Relaxed structures: Ti3Ta

Films of Ti3Ta with (100) faces were cut to different thicknesses. Each has the bulk's composition, and bare surfaces. Indices refer to the conventional cell of the ordered crystal (Imm2). The in-plane lattice was held at the bulk's, and all atoms relaxed.

Ti3Ta (Imm2), relaxed in r2SCAN:
{"group": "Imm2", "cell": {"a": 2.813, "b": 9.429, "c": 5.273}, "sites": [["Ta", "2b", 0, 0.5, 0.9929], ["Ti", "2a", 0, 0, 0.9997], ["Ti", "4d", 0, 0.2503, 0.7201]]}

Ti3Ta (Imm2), relaxed in PBEsol:
{"group": "Imm2", "cell": {"a": 2.789, "b": 9.354, "c": 5.202}, "sites": [["Ta", "2b", 0, 0.5, 0.006], ["Ti", "2a", 0, 0, 0.0022], ["Ti", "4d", 0, 0.2505, 0.2796]]}

The (100) surface of Ti3Ta (Imm2), 4.2 Å film, relaxed in r2SCAN:
12
Lattice="9.4292 0 0 0 5.2727 0 0 0 15.789" pbc="T T F"
Ti 2.335 0.832 6.538
Ti 7.094 0.832 6.538
Ti 4.715 3.042 6.591
Ta 0 2.698 6.668
Ti 0 0.033 7.894
Ta 4.715 0.297 7.894
Ti 2.372 3.762 7.894
Ti 7.057 3.762 7.894
Ta 0 2.698 9.121
Ti 4.715 3.042 9.198
Ti 2.335 0.832 9.251
Ti 7.094 0.832 9.251

The (100) surface of Ti3Ta (Imm2), 4.2 Å film, relaxed in PBEsol:
12
Lattice="9.354 0 0 0 5.2022 0 0 0 15.789" pbc="T T F"
Ti 2.317 0.812 6.55
Ti 7.037 0.812 6.55
Ti 4.677 3.059 6.592
Ta 0 2.632 6.67
Ti 0 0.017 7.894
Ta 4.677 0.365 7.894
Ti 2.368 3.673 7.894
Ti 6.986 3.673 7.894
Ta 0 2.632 9.119
Ti 2.317 0.812 9.239
Ti 7.037 0.812 9.239
Ti 4.677 3.059 9.196

The (100) surface of Ti3Ta (Imm2), 5.6 Å film, relaxed in r2SCAN:
16
Lattice="9.4292 0 0 0 5.2727 0 0 0 17.1835" pbc="T T F"
Ti 2.2 0.746 6.393
Ti 7.229 0.746 6.393
Ti 4.715 2.865 6.619
Ta 0 2.725 6.92
Ta 4.715 0.232 7.646
Ti 0 0.15 7.911
Ti 2.383 3.822 8.084
Ti 7.046 3.822 8.084
Ti 2.331 1.186 9.099
Ti 7.098 1.186 9.099
Ti 4.715 2.787 9.272
Ta 0 2.868 9.537
Ta 4.715 0.089 10.263
Ti 0 0.228 10.564
Ti 2.514 3.382 10.791
Ti 6.915 3.382 10.791

The (100) surface of Ti3Ta (Imm2), 5.6 Å film, relaxed in PBEsol:
16
Lattice="9.354 0 0 0 5.2022 0 0 0 17.1835" pbc="T T F"
Ti 2.184 0.775 6.433
Ti 7.17 0.775 6.433
Ti 4.677 2.794 6.646
Ta 0 2.682 6.966
Ta 4.677 0.212 7.61
Ti 0 0.139 7.925
Ti 2.363 3.764 8.092
Ti 6.991 3.764 8.092
Ti 2.314 1.163 9.091
Ti 7.04 1.163 9.091
Ti 4.677 2.74 9.259
Ta 0 2.813 9.573
Ta 4.677 0.081 10.218
Ti 0 0.192 10.538
Ti 2.493 3.376 10.75
Ti 6.862 3.376 10.75

The (100) surface of Ti3Ta (Imm2), 7.0 Å film, relaxed in r2SCAN:
20
Lattice="9.4292 0 0 0 5.2727 0 0 0 18.5779" pbc="T T F"
Ti 2.316 0.895 6.533
Ti 7.113 0.895 6.533
Ti 4.715 2.925 6.573
Ta 0 2.703 6.728
Ta 4.715 0.139 7.874
Ti 2.363 3.776 7.891
Ti 7.066 3.776 7.891
Ti 0 5.266 7.891
Ti 2.38 1.085 9.289
Ti 7.049 1.085 9.289
Ta 0 2.549 9.289
Ti 4.715 2.846 9.289
Ta 4.715 0.139 10.704
Ti 2.363 3.776 10.687
Ti 7.066 3.776 10.687
Ti 0 5.266 10.687
Ta 0 2.703 11.85
Ti 2.316 0.895 12.045
Ti 7.113 0.895 12.045
Ti 4.715 2.925 12.005

The (100) surface of Ti3Ta (Imm2), 7.0 Å film, relaxed in PBEsol:
20
Lattice="9.354 0 0 0 5.2022 0 0 0 18.5779" pbc="T T F"
Ti 2.293 0.901 6.567
Ti 7.061 0.901 6.567
Ti 4.677 2.894 6.6
Ta 0 2.655 6.736
Ta 4.677 0.171 7.878
Ti 2.347 3.71 7.903
Ti 7.007 3.71 7.903
Ti 0 5.169 7.897
Ti 2.361 1.059 9.289
Ti 6.993 1.059 9.289
Ta 0 2.495 9.289
Ti 4.677 2.834 9.289
Ta 4.677 0.171 10.699
Ti 2.347 3.71 10.675
Ti 7.007 3.71 10.675
Ti 0 5.169 10.681
Ta 0 2.655 11.842
Ti 2.293 0.901 12.011
Ti 7.061 0.901 12.011
Ti 4.677 2.894 11.977

The (100) surface of Ti3Ta (Imm2), 8.4 Å film, relaxed in r2SCAN:
24
Lattice="9.4292 0 0 0 5.2727 0 0 0 19.9724" pbc="T T F"
Ti 2.235 0.747 6.361
Ti 7.194 0.747 6.361
Ti 4.715 2.849 6.597
Ta 0 2.652 6.896
Ta 4.715 0.209 7.682
Ti 0 0.04 7.888
Ti 2.369 3.794 7.967
Ti 7.06 3.794 7.967
Ti 2.343 1.149 9.078
Ti 7.086 1.149 9.078
Ti 4.715 2.811 9.296
Ta 0 2.721 9.55
Ta 4.715 0.085 10.423
Ti 0 0.175 10.677
Ti 2.371 3.785 10.894
Ti 7.058 3.785 10.894
Ti 2.345 1.158 12.005
Ti 7.084 1.158 12.005
Ti 4.715 2.676 12.084
Ta 0 2.846 12.291
Ta 4.715 0.016 13.077
Ti 0 0.213 13.375
Ti 2.479 3.383 13.611
Ti 6.95 3.383 13.611

The (100) surface of Ti3Ta (Imm2), 8.4 Å film, relaxed in PBEsol:
24
Lattice="9.354 0 0 0 5.2022 0 0 0 19.9724" pbc="T T F"
Ti 2.196 0.778 6.414
Ti 7.158 0.778 6.414
Ti 4.677 2.833 6.608
Ta 0 2.588 6.97
Ta 4.677 0.219 7.674
Ti 0 0.009 7.94
Ti 2.36 3.734 7.98
Ti 6.994 3.734 7.98
Ti 2.314 1.125 9.096
Ti 7.04 1.125 9.096
Ti 4.677 2.762 9.269
Ta 0 2.673 9.603
Ta 4.677 0.071 10.369
Ti 0 0.161 10.704
Ti 2.363 3.726 10.876
Ti 6.991 3.726 10.876
Ti 2.317 1.133 11.993
Ti 7.037 1.133 11.993
Ti 4.677 2.611 12.033
Ta 0 2.821 12.298
Ta 4.677 5.19 13.002
Ti 0 0.232 13.365
Ti 2.481 3.379 13.559
Ti 6.873 3.379 13.559
